Relaxed structures: Li8Cu

Biaxial strain was applied to Li8Cu in the (100) plane. Positive strain is tensile. Indices refer to the conventional cell of the ordered crystal (I4/mmm). On the cubic axes of the simpler crystal in which Cu and Li aren't told apart, (100) is of the type {110}. The atoms and the rest of the lattice relaxed, so that the only stress is the imposed one.

Li8Cu (I4/mmm), -2% biaxial strain in the (100) plane, relaxed in r2SCAN (VASP) (doubtful):
{"group": "Immm", "cell": {"a": 4.049, "b": 8.592, "c": 9.019}, "sites": [["Cu", "2a", 0, 0, 0], ["Li", "4g", 0, 0.3231, 0], ["Li", "4i", 0, 0, 0.3192], ["Li", "8l", 0, 0.3432, 0.3472]]}

Li8Cu (I4/mmm), -2% biaxial strain in the (100) plane, relaxed in PBEsol (VASP):
{"group": "Immm", "cell": {"a": 4.065, "b": 8.508, "c": 8.858}, "sites": [["Cu", "2a", 0, 0, 0], ["Li", "4g", 0, 0.3227, 0], ["Li", "4i", 0, 0, 0.3193], ["Li", "8l", 0, 0.3434, 0.3458]]}

Li8Cu (I4/mmm), -1% biaxial strain in the (100) plane, relaxed in r2SCAN (VASP) (doubtful):
{"group": "Immm", "cell": {"a": 4.09, "b": 8.679, "c": 8.89}, "sites": [["Cu", "2a", 0, 0, 0], ["Li", "4g", 0, 0.3214, 0], ["Li", "4i", 0, 0, 0.3189], ["Li", "8l", 0, 0.3447, 0.3459]]}

Li8Cu (I4/mmm), -1% biaxial strain in the (100) plane, relaxed in PBEsol (VASP):
{"group": "Immm", "cell": {"a": 4.106, "b": 8.595, "c": 8.757}, "sites": [["Cu", "2a", 0, 0, 0], ["Li", "4g", 0, 0.3214, 0], ["Li", "4i", 0, 0, 0.3199], ["Li", "8l", 0, 0.3441, 0.3452]]}

Li8Cu (I4/mmm), +1% biaxial strain in the (100) plane, relaxed in r2SCAN (VASP) (doubtful):
{"group": "Immm", "cell": {"a": 4.172, "b": 8.713, "c": 8.855}, "sites": [["Cu", "2a", 0, 0, 0], ["Li", "4g", 0, 0.3205, 0], ["Li", "4i", 0, 0, 0.3197], ["Li", "8l", 0, 0.3449, 0.3453]]}

Li8Cu (I4/mmm), +1% biaxial strain in the (100) plane, relaxed in PBEsol (VASP):
{"group": "Immm", "cell": {"a": 4.189, "b": 8.626, "c": 8.769}, "sites": [["Cu", "2a", 0, 0, 0], ["Li", "4g", 0, 0.3205, 0], ["Li", "4i", 0, 0, 0.3191], ["Li", "8l", 0, 0.3443, 0.3453]]}

Li8Cu (I4/mmm), +2% biaxial strain in the (100) plane, relaxed in r2SCAN (VASP) (doubtful):
{"group": "Immm", "cell": {"a": 4.214, "b": 8.649, "c": 8.943}, "sites": [["Cu", "2a", 0, 0, 0], ["Li", "4g", 0, 0.32, 0], ["Li", "4i", 0, 0, 0.3189], ["Li", "8l", 0, 0.3446, 0.3456]]}

Li8Cu (I4/mmm), +2% biaxial strain in the (100) plane, relaxed in PBEsol (VASP):
{"group": "Immm", "cell": {"a": 4.231, "b": 8.573, "c": 8.856}, "sites": [["Cu", "2a", 0, 0, 0], ["Li", "4g", 0, 0.3205, 0], ["Li", "4i", 0, 0, 0.3179], ["Li", "8l", 0, 0.3439, 0.3459]]}

Li8Cu (I4/mmm), +2% biaxial strain in the (100) plane, other dimensions held, relaxed in r2SCAN (VASP) (doubtful):
{"group": "Immm", "cell": {"a": 4.214, "b": 8.767, "c": 8.943}, "sites": [["Cu", "2a", 0, 0, 0], ["Li", "4g", 0, 0.32, 0], ["Li", "4i", 0, 0, 0.3165], ["Li", "8l", 0, 0.3449, 0.3461]]}

Li8Cu (I4/mmm), +2% biaxial strain in the (100) plane, other dimensions held, relaxed in PBEsol (VASP):
{"group": "Immm", "cell": {"a": 4.231, "b": 8.682, "c": 8.856}, "sites": [["Cu", "2a", 0, 0, 0], ["Li", "4g", 0, 0.3201, 0], ["Li", "4i", 0, 0, 0.3182], ["Li", "8l", 0, 0.3444, 0.3457]]}
